Relaxed structures: In2O3

Biaxial strain was applied to In2O3 in the (001) plane. Positive strain is tensile. The atoms and the rest of the lattice relaxed, so that the only stress is the imposed one.

In2O3 (Pbca), relaxed in PBE (VASP):
{"group": "Pbca", "cell": {"a": 5.589, "b": 5.779, "c": 16.169}, "sites": [["In", "8c", 0.0001, 0.2023, 0.0707], ["In", "8c", 0.0024, 0.2445, 0.8182], ["O", "8c", 0.1407, 0.1219, 0.2017], ["O", "8c", 0.1468, 0.6591, 0.5523], ["O", "8c", 0.2064, 0.5256, 0.8752]]}

In2O3 (Pbca), -3% biaxial strain in the (001) plane, relaxed in PBE (VASP):
{"group": "Pbca", "cell": {"a": 5.421, "b": 5.605, "c": 16.749}, "sites": [["In", "8c", 0.0024, 0.7028, 0.431], ["In", "8c", 0.0038, 0.2416, 0.8165], ["O", "8c", 0.1374, 0.1247, 0.2023], ["O", "8c", 0.1421, 0.6626, 0.5516], ["O", "8c", 0.2047, 0.5223, 0.8747]]}

In2O3 (Pbca), -1.5% biaxial strain in the (001) plane, relaxed in PBE (VASP):
{"group": "Pbca", "cell": {"a": 5.505, "b": 5.692, "c": 16.436}, "sites": [["In", "8c", 0.0009, 0.7026, 0.4301], ["In", "8c", 0.0028, 0.2429, 0.8174], ["O", "8c", 0.1391, 0.123, 0.2019], ["O", "8c", 0.1446, 0.6605, 0.552], ["O", "8c", 0.2055, 0.5238, 0.8749]]}

In2O3 (Pbca), +1.5% biaxial strain in the (001) plane, relaxed in PBE (VASP):
{"group": "Pbca", "cell": {"a": 5.672, "b": 5.865, "c": 15.931}, "sites": [["In", "8c", 0.0011, 0.2019, 0.0715], ["In", "8c", 0.0026, 0.2466, 0.819], ["O", "8c", 0.1422, 0.1214, 0.2016], ["O", "8c", 0.1484, 0.6585, 0.5525], ["O", "8c", 0.2073, 0.528, 0.8754]]}

In2O3 (Pbca), +3% biaxial strain in the (001) plane, relaxed in PBE (VASP):
{"group": "Pbca", "cell": {"a": 5.756, "b": 5.952, "c": 15.716}, "sites": [["In", "8c", 0.0022, 0.2016, 0.0721], ["In", "8c", 0.0034, 0.2489, 0.8199], ["O", "8c", 0.1438, 0.1223, 0.2015], ["O", "8c", 0.1493, 0.6584, 0.5526], ["O", "8c", 0.2082, 0.5306, 0.8757]]}

In2O3 (Pbca), +3% biaxial strain in the (001) plane, other dimensions held, relaxed in PBE (VASP):
{"group": "Pbca", "cell": {"a": 5.756, "b": 5.952, "c": 16.169}, "sites": [["In", "8c", 0.0021, 0.1978, 0.0721], ["In", "8c", 0.0035, 0.2482, 0.3196], ["O", "8c", 0.143, 0.1217, 0.2014], ["O", "8c", 0.1476, 0.6605, 0.5522], ["O", "8c", 0.2082, 0.5334, 0.8751]]}
